Relaxed structures: PtZn

Hydrostatic pressure was applied to PtZn. The atoms and the lattice relaxed at each pressure.

PtZn (P4/mmm), at 3 GPa, relaxed in PBE (VASP):
{"group": "P4/mmm", "cell": {"a": 2.862, "c": 3.512}, "sites": [["Pt", "1a", 0, 0, 0], ["Zn", "1d", 0.5, 0.5, 0.5]]}

PtZn (P4/mmm), at 6 GPa, relaxed in PBE (VASP):
{"group": "P4/mmm", "cell": {"a": 2.85, "c": 3.489}, "sites": [["Pt", "1a", 0, 0, 0], ["Zn", "1d", 0.5, 0.5, 0.5]]}

PtZn (P4/mmm), at 9 GPa, relaxed in PBE (VASP):
{"group": "P4/mmm", "cell": {"a": 2.838, "c": 3.467}, "sites": [["Pt", "1a", 0, 0, 0], ["Zn", "1d", 0.5, 0.5, 0.5]]}

PtZn (P4/mmm), at 12 GPa, relaxed in PBE (VASP):
{"group": "P4/mmm", "cell": {"a": 2.827, "c": 3.448}, "sites": [["Pt", "1a", 0, 0, 0], ["Zn", "1d", 0.5, 0.5, 0.5]]}
